Crystal record: Hf3SeTe5 (P3m1)

This crystal was derived from Zr3SeTe5 (P3m1; itself made from ZrTe2 by substitution) by replacing Zr by Hf.

Method
Structure relaxed by rev-vdW-DF2 in the program VASP. Also run on that structure: the hybrid HSE06+D3(BJ) (VASP) and the hybrid HSE12s (VASP). Relaxed separately: r2SCAN+D3(BJ) (VASP).

Computing times, on virtual CPUs of a shared AMD EPYC server
Method | k-points | One run
rev-vdW-DF2 (VASP) | 9×9×2 | 2.4 min on 4 CPUs
r2SCAN+D3(BJ) (VASP) | 9×9×2 | 2.3 min on 4 CPUs
mBEEF (VASP) | 9×9×2 | 6.4 min on 1 CPU
HSE12s (VASP) | 8×8×2 | 10 min on 16 CPUs
HSE06+D3(BJ) (VASP) | 8×8×2 | 9.5 min on 16 CPUs
One run is the wall time to compute the 9-atom cell from scratch, at fixed geometry with those k-points, plus any analysis of its bands, orbitals and charges, which differs between methods. HSE12s (VASP) takes its exact exchange from every second k-point along each axis. HSE06+D3(BJ) (VASP) takes its exact exchange from every second k-point along each axis.

HSE06+D3(BJ) tends to make a metal's bands too wide and its moments too large, so a GGA is often nearer to measurement. HSE12s tends to make a metal's bands too wide and its moments too large, so a GGA is often nearer to measurement. HSE12s is a refit of the screened hybrid HSE06, with more exact exchange of half the range. The density of states is a broadened average over interpolated bands, and can be 20% or more from the value at the Fermi level itself.

Properties
Property | rev-vdW-DF2 | HSE06+D3(BJ) | r2SCAN+D3(BJ) | HSE12s
Formation energy (eV/atom) | −0.901 | n/a | −1.076 | n/a
Volume per atom (Å³) | 29.03 | n/a | 29.76 | n/a
Density of states at E_F (states/eV per atom) | 0.27 | 0.14 | 0.17 | 0.14

It has no band gap in rev-vdW-DF2, and the states at the Fermi level are mainly Hf d and Te p. It has none in HSE12s or HSE06+D3(BJ) either.

Structure
The crystal is trigonal (P3m1). Its primitive cell in extended XYZ format, in Å:
9
Lattice="3.8944 0 0 -1.9472 3.3727 0 0 0 19.8939" pbc="T T T"
Se 0 0 18.24
Hf 0 2.248 19.707
Hf 0 2.248 6.612
Hf 0 2.248 13.346
Te 0 0 4.817
Te 1.947 1.124 1.644
Te 0 0 11.551
Te 1.947 1.124 8.41
Te 1.947 1.124 15.142